Relaxed structures: Ca2NH

In Ca2NH, every N atom was replaced by P or As. Each began in the structure of Ca2NH, and the atoms and the lattice relaxed within its symmetry.

Ca2NH (P-3m1), relaxed in HSE06 (our DFT code):
{"group": "P-3m1", "cell": {"a": 3.497, "c": 6.168}, "sites": [["Ca", "2d", "1/3", "2/3", 0.2055], ["H", "1b", 0, 0, 0.5], ["N", "1a", 0, 0, 0]]}

Ca2NH (P-3m1), relaxed in LDA (GPAW):
{"group": "P-3m1", "cell": {"a": 3.426, "c": 5.991}, "sites": [["Ca", "2d", "1/3", "2/3", 0.2111], ["H", "1b", 0, 0, 0.5], ["N", "1a", 0, 0, 0]]}

Ca2NH (P-3m1), relaxed in LAK (VASP):
{"group": "P-3m1", "cell": {"a": 3.517, "c": 6.194}, "sites": [["Ca", "2d", "1/3", "2/3", 0.2073], ["H", "1b", 0, 0, 0.5], ["N", "1a", 0, 0, 0]]}

Ca2NH (P-3m1), relaxed in SCAN+rVV10 (VASP):
{"group": "P-3m1", "cell": {"a": 3.48, "c": 6.106}, "sites": [["Ca", "2d", "1/3", "2/3", 0.2094], ["H", "1b", 0, 0, 0.5], ["N", "1a", 0, 0, 0]]}

Ca2NH (P-3m1), relaxed in B3PW91 (VASP):
{"group": "P-3m1", "cell": {"a": 3.505, "c": 6.181}, "sites": [["Ca", "2d", "1/3", "2/3", 0.2056], ["H", "1b", 0, 0, 0.5], ["N", "1a", 0, 0, 0]]}

Ca2PH (P-3m1), unstable to distortion according to a learned potential, relaxed in PBEsol (our DFT code):
{"group": "P-3m1", "cell": {"a": 3.977, "c": 6.678}, "sites": [["Ca", "2d", "1/3", "2/3", 0.2272], ["H", "1b", 0, 0, 0.5], ["P", "1a", 0, 0, 0]]}

Ca2PH (P-3m1), unstable to distortion according to a learned potential, relaxed in r2SCAN (our DFT code):
{"group": "P-3m1", "cell": {"a": 4.034, "c": 6.802}, "sites": [["Ca", "2d", "1/3", "2/3", 0.2231], ["H", "1b", 0, 0, 0.5], ["P", "1a", 0, 0, 0]]}

Ca2PH (P-3m1), unstable to distortion according to a learned potential, relaxed in LDA (GPAW):
{"group": "P-3m1", "cell": {"a": 3.931, "c": 6.573}, "sites": [["Ca", "2d", "1/3", "2/3", 0.2303], ["H", "1b", 0, 0, 0.5], ["P", "1a", 0, 0, 0]]}

Ca2PH (P-3m1), unstable to distortion according to a learned potential, relaxed in SCAN+rVV10 (VASP):
{"group": "P-3m1", "cell": {"a": 4.016, "c": 6.748}, "sites": [["Ca", "2d", "1/3", "2/3", 0.2254], ["H", "1b", 0, 0, 0.5], ["P", "1a", 0, 0, 0]]}

Ca2AsH (P-3m1), unstable to distortion according to a learned potential, relaxed in PBEsol (our DFT code):
{"group": "P-3m1", "cell": {"a": 4.063, "c": 6.788}, "sites": [["As", "1a", 0, 0, 0], ["Ca", "2d", "1/3", "2/3", 0.2301], ["H", "1b", 0, 0, 0.5]]}

Ca2AsH (P-3m1), unstable to distortion according to a learned potential, relaxed in r2SCAN (our DFT code):
{"group": "P-3m1", "cell": {"a": 4.121, "c": 6.914}, "sites": [["As", "1a", 0, 0, 0], ["Ca", "2d", "1/3", "2/3", 0.2255], ["H", "1b", 0, 0, 0.5]]}

Ca2AsH (P-3m1), unstable to distortion according to a learned potential, relaxed in LDA (GPAW):
{"group": "P-3m1", "cell": {"a": 4.012, "c": 6.675}, "sites": [["As", "1a", 0, 0, 0], ["Ca", "2d", "1/3", "2/3", 0.2333], ["H", "1b", 0, 0, 0.5]]}

Ca2AsH (P-3m1), unstable to distortion according to a learned potential, relaxed in LAK (VASP):
{"group": "P-3m1", "cell": {"a": 4.165, "c": 6.969}, "sites": [["As", "1a", 0, 0, 0], ["Ca", "2d", "1/3", "2/3", 0.2235], ["H", "1b", 0, 0, 0.5]]}

Ca2AsH (P-3m1), unstable to distortion according to a learned potential, relaxed in SCAN+rVV10 (VASP):
{"group": "P-3m1", "cell": {"a": 4.108, "c": 6.864}, "sites": [["As", "1a", 0, 0, 0], ["Ca", "2d", "1/3", "2/3", 0.2273], ["H", "1b", 0, 0, 0.5]]}

Ca2AsH (P-3m1), unstable to distortion according to a learned potential, relaxed in B3PW91 (VASP):
{"group": "P-3m1", "cell": {"a": 4.144, "c": 6.964}, "sites": [["As", "1a", 0, 0, 0], ["Ca", "2d", "1/3", "2/3", 0.223], ["H", "1b", 0, 0, 0.5]]}
